Relaxed structures: NbPtS4

In NbPtS4, one S atom in 16 (next to 3 Nb) was replaced by Cl, Br or Sb. All runs used one cell of 24 atoms, in which the atoms and the lattice relaxed.

NbPtS4 (P-3m1), relaxed in rVV10:
{"group": "P-3m1", "cell": {"a": 3.518, "c": 11.142}, "sites": [["Nb", "1a", 0, 0, 0], ["Pt", "1b", 0, 0, 0.5], ["S", "2d", "1/3", "2/3", 0.1349], ["S", "2d", "1/3", "2/3", 0.6166]]}

NbPtS4 (P-3m1), relaxed in HSE06+D3(BJ):
{"group": "P-3m1", "cell": {"a": 3.412, "c": 10.67}, "sites": [["Nb", "1a", 0, 0, 0], ["Pt", "1b", 0, 0, 0.5], ["S", "2d", "1/3", "2/3", 0.1398], ["S", "2d", "1/3", "2/3", 0.6192]]}

Cl substituting for S (next to 3 Nb) in NbPtS4 (P-3m1), 1 in 16, relaxed in r2SCAN+D3(BJ):
{"group": "P3m1", "cell": {"a": 6.977, "c": 11.068}, "sites": [["Cl", "1a", 0, 0, 0.1185], ["Nb", "1b", "1/3", "2/3", 0.9925], ["Nb", "3d", 0.3857, 0.1929, 0.9989], ["Pt", "1b", "1/3", "2/3", 0.4988], ["Pt", "3d", 0.3332, 0.1666, 0.5016], ["S", "1a", 0, 0, 0.6155], ["S", "1c", "2/3", "1/3", 0.3879], ["S", "1c", "2/3", "1/3", 0.8444], ["S", "3d", 0.0032, 0.5016, 0.6143], ["S", "3d", 0.005, 0.5025, 0.1376], ["S", "3d", 0.1655, 0.331, 0.3869], ["S", "3d", 0.1656, 0.3311, 0.8749]]}

Cl substituting for S (next to 3 Nb) in NbPtS4 (P-3m1), 1 in 16, relaxed in rVV10:
{"group": "P3m1", "cell": {"a": 7.092, "c": 11.079}, "sites": [["Cl", "1a", 0, 0, 0.1203], ["Nb", "1b", "1/3", "2/3", 0.9906], ["Nb", "3d", 0.3862, 0.1931, 0.9996], ["Pt", "1b", "1/3", "2/3", 0.4988], ["Pt", "3d", 0.3333, 0.1666, 0.5015], ["S", "1a", 0, 0, 0.6176], ["S", "1c", "2/3", "1/3", 0.3857], ["S", "1c", "2/3", "1/3", 0.8434], ["S", "3d", 0.0033, 0.5016, 0.6163], ["S", "3d", 0.0049, 0.5024, 0.1389], ["S", "3d", 0.1655, 0.3309, 0.8738], ["S", "3d", 0.1656, 0.3311, 0.3846]]}

Cl substituting for S (next to 3 Nb) in NbPtS4 (P-3m1), 1 in 16, relaxed in HSE06+D3(BJ):
{"group": "P3m1", "cell": {"a": 6.891, "c": 10.594}, "sites": [["Cl", "1a", 0, 0, 0.1201], ["Nb", "1b", "1/3", "2/3", 0.9938], ["Nb", "3d", 0.3856, 0.1928, 0.9979], ["Pt", "1b", "1/3", "2/3", 0.4984], ["Pt", "3d", 0.3332, 0.1666, 0.5026], ["S", "1a", 0, 0, 0.6209], ["S", "1c", "2/3", "1/3", 0.3844], ["S", "1c", "2/3", "1/3", 0.8376], ["S", "3d", 0.0045, 0.5023, 0.6191], ["S", "3d", 0.0046, 0.5023, 0.1434], ["S", "3d", 0.165, 0.3299, 0.3829], ["S", "3d", 0.1661, 0.3323, 0.869]]}

Br substituting for S (next to 3 Nb) in NbPtS4 (P-3m1), 1 in 16, relaxed in r2SCAN+D3(BJ):
{"group": "P3m1", "cell": {"a": 6.999, "c": 11.13}, "sites": [["Br", "1a", 0, 0, 0.13], ["Nb", "1b", "1/3", "2/3", 0.9886], ["Nb", "3d", 0.3883, 0.1941, 0.9966], ["Pt", "1b", "1/3", "2/3", 0.5008], ["Pt", "3d", "1/3", "1/6", 0.5027], ["S", "1a", 0, 0, 0.6153], ["S", "1c", "2/3", "1/3", 0.3898], ["S", "1c", "2/3", "1/3", 0.8417], ["S", "3d", 0.0026, 0.5013, 0.6144], ["S", "3d", 0.0053, 0.5027, 0.134], ["S", "3d", 0.1653, 0.3306, 0.8741], ["S", "3d", 0.1661, 0.3322, 0.3895]]}

Br substituting for S (next to 3 Nb) in NbPtS4 (P-3m1), 1 in 16, relaxed in rVV10:
{"group": "P3m1", "cell": {"a": 7.116, "c": 11.124}, "sites": [["Br", "1a", 0, 0, 0.1327], ["Nb", "1b", "1/3", "2/3", 0.9871], ["Nb", "3d", 0.3889, 0.1944, 0.9973], ["Pt", "1b", "1/3", "2/3", 0.5005], ["Pt", "3d", 0.3334, 0.1667, 0.5022], ["S", "1a", 0, 0, 0.6173], ["S", "1c", "2/3", "1/3", 0.3871], ["S", "1c", "2/3", "1/3", 0.8405], ["S", "3d", 0.0026, 0.5013, 0.6163], ["S", "3d", 0.0051, 0.5025, 0.1357], ["S", "3d", 0.1651, 0.3303, 0.8732], ["S", "3d", 0.1663, 0.3325, 0.3869]]}

Br substituting for S (next to 3 Nb) in NbPtS4 (P-3m1), 1 in 16, relaxed in HSE06+D3(BJ):
{"group": "P3m1", "cell": {"a": 6.913, "c": 10.634}, "sites": [["Br", "1a", 0, 0, 0.1318], ["Nb", "1b", "1/3", "2/3", 0.9906], ["Nb", "3d", 0.388, 0.194, 0.9959], ["Pt", "1b", "1/3", "2/3", 0.5002], ["Pt", "3d", 0.3333, 0.1666, 0.5032], ["S", "1a", 0, 0, 0.6205], ["S", "1c", "2/3", "1/3", 0.3856], ["S", "1c", "2/3", "1/3", 0.8349], ["S", "3d", 0.0038, 0.5019, 0.6191], ["S", "3d", 0.0049, 0.5024, 0.1404], ["S", "3d", 0.1658, 0.3316, 0.3851], ["S", "3d", 0.1659, 0.3318, 0.8684]]}

Sb substituting for S (next to 3 Nb) in NbPtS4 (P-3m1), 1 in 16, relaxed in r2SCAN+D3(BJ):
{"group": "P3m1", "cell": {"a": 6.947, "c": 11.184}, "sites": [["Nb", "1b", "1/3", "2/3", 0.9956], ["Nb", "3d", 0.3423, 0.1711, 0.9944], ["Pt", "1b", "1/3", "2/3", 0.5037], ["Pt", "3d", 0.3337, 0.1669, 0.4996], ["S", "1a", 0, 0, 0.6129], ["S", "1c", "2/3", "1/3", 0.3859], ["S", "1c", "2/3", "1/3", 0.8615], ["S", "3d", 0.0048, 0.5024, 0.129], ["S", "3d", 0.1654, 0.3307, 0.865], ["S", "3d", 0.1684, 0.3368, 0.3874], ["S", "3d", 0.502, 0.004, 0.6145], ["Sb", "1a", 0, 0, 0.1707]]}

Sb substituting for S (next to 3 Nb) in NbPtS4 (P-3m1), 1 in 16, relaxed in rVV10:
{"group": "P3m1", "cell": {"a": 7.062, "c": 11.25}, "sites": [["Nb", "1b", "1/3", "2/3", 0.9944], ["Nb", "3d", 0.3439, 0.1719, 0.9925], ["Pt", "1b", "1/3", "2/3", 0.5049], ["Pt", "3d", 0.3338, 0.1669, 0.5012], ["S", "1a", 0, 0, 0.616], ["S", "1c", "2/3", "1/3", 0.3855], ["S", "1c", "2/3", "1/3", 0.8585], ["S", "3d", 0.0044, 0.5022, 0.1285], ["S", "3d", 0.1654, 0.3308, 0.8632], ["S", "3d", 0.1684, 0.3367, 0.3872], ["S", "3d", 0.5018, 0.0036, 0.6174], ["Sb", "1a", 0, 0, 0.1706]]}

Sb substituting for S (next to 3 Nb) in NbPtS4 (P-3m1), 1 in 16, relaxed in HSE06+D3(BJ):
{"group": "P3m1", "cell": {"a": 6.851, "c": 10.642}, "sites": [["Nb", "1b", "1/3", "2/3", 0.9954], ["Nb", "3d", 0.3454, 0.1727, 0.9952], ["Pt", "1b", "1/3", "2/3", 0.5033], ["Pt", "3d", 0.3338, 0.1669, 0.4991], ["S", "1a", 0, 0, 0.6179], ["S", "1c", "2/3", "1/3", 0.3799], ["S", "1c", "2/3", "1/3", 0.8543], ["S", "3d", 0.0051, 0.5025, 0.1368], ["S", "3d", 0.1654, 0.3309, 0.8589], ["S", "3d", 0.1683, 0.3365, 0.3813], ["S", "3d", 0.502, 0.0041, 0.6193], ["Sb", "1a", 0, 0, 0.1774]]}
